Relaxed structures: BaBi2Te4

In a sheet of BaBi2Te4, every Bi atom was replaced by In or Sb. Each began in the structure of BaBi2Te4, and the atoms and the in-plane lattice relaxed within its symmetry.

A sheet of BaBi2Te4, relaxed in r2SCAN (VASP):
7
Lattice="4.5517 0 0 -2.2758 3.9419 0 0 0 24.6048" pbc="T T F"
Te 0 0 6.431
Bi 2.276 1.314 8.059
Te 0 2.628 10.074
Ba 0 0 12.302
Te 2.276 1.314 14.531
Bi 0 2.628 16.546
Te 0 0 18.174

A sheet of BaBi2Te4, relaxed in LDA (SIESTA):
7
Lattice="4.4529 0 0 -2.2264 3.8563 0 0 0 24.6048" pbc="T T F"
Te 0 0 6.468
Bi 2.226 1.285 8.129
Te 0 2.571 10.125
Ba 0 0 12.302
Te 2.226 1.285 14.48
Bi 0 2.571 16.475
Te 0 0 18.136

A sheet of BaIn2Te4, unstable to distortion according to a learned potential, relaxed in r2SCAN (VASP):
7
Lattice="4.4387 0 0 -2.2193 3.844 0 0 0 24.1161" pbc="T T F"
Te 0 0 6.437
In 2.219 1.281 7.84
Te 0 2.563 9.769
Ba 0 0 12.058
Te 2.219 1.281 14.347
In 0 2.563 16.276
Te 0 0 17.679

A sheet of BaIn2Te4, unstable to distortion according to a learned potential, relaxed in PBEsol (GPAW):
7
Lattice="4.3742 0 0 -2.1871 3.7882 0 0 0 24.1161" pbc="T T F"
Te 0 0 6.477
In 2.187 1.263 7.889
Te 0 2.525 9.78
Ba 0 0 12.058
Te 2.187 1.263 14.336
In 0 2.525 16.227
Te 0 0 17.639

A sheet of BaIn2Te4, unstable to distortion according to a learned potential, relaxed in LDA (SIESTA):
7
Lattice="4.3504 0 0 -2.1752 3.7675 0 0 0 24.1161" pbc="T T F"
Te 0 0 6.504
In 2.175 1.256 7.924
Te 0 2.512 9.818
Ba 0 0 12.058
Te 2.175 1.256 14.298
In 0 2.512 16.192
Te 0 0 17.612

A sheet of BaSb2Te4, relaxed in r2SCAN (VASP):
7
Lattice="4.4572 0 0 -2.2286 3.86 0 0 0 24.0201" pbc="T T F"
Te 0 0 6.17
Sb 2.229 1.287 7.774
Te 0 2.573 9.729
Ba 0 0 12.01
Te 2.229 1.287 14.291
Sb 0 2.573 16.246
Te 0 0 17.851

A sheet of BaSb2Te4, relaxed in LDA (SIESTA):
7
Lattice="4.3668 0 0 -2.1834 3.7818 0 0 0 24.0201" pbc="T T F"
Te 0 0 6.199
Sb 2.183 1.261 7.835
Te 0 2.521 9.781
Ba 0 0 12.01
Te 2.183 1.261 14.239
Sb 0 2.521 16.185
Te 0 0 17.822

A sheet of BaIn2Te4, held on the lattice of BaBi2Te4, relaxed in r2SCAN (VASP):
7
Lattice="4.5518 0 0 -2.2759 3.942 0 0 0 24.6048" pbc="T T F"
Te 0 0 6.801
In 2.276 1.314 8.156
Te 0 2.628 10.064
Ba 0 0 12.302
Te 2.276 1.314 14.54
In 0 2.628 16.449
Te 0 0 17.804

A sheet of BaIn2Te4, held on the lattice of BaBi2Te4, relaxed in PBEsol (GPAW):
7
Lattice="4.4813 0 0 -2.2406 3.8809 0 0 0 24.6048" pbc="T T F"
Te 0 0 6.846
In 2.241 1.294 8.209
Te 0 2.587 10.076
Ba 0 0 12.302
Te 2.241 1.294 14.529
In 0 2.587 16.396
Te 0 0 17.759

A sheet of BaIn2Te4, held on the lattice of BaBi2Te4, relaxed in LDA (SIESTA):
7
Lattice="4.4529 0 0 -2.2264 3.8563 0 0 0 24.6048" pbc="T T F"
Te 0 0 6.867
In 2.226 1.285 8.241
Te 0 2.571 10.114
Ba 0 0 12.302
Te 2.226 1.285 14.491
In 0 2.571 16.364
Te 0 0 17.738
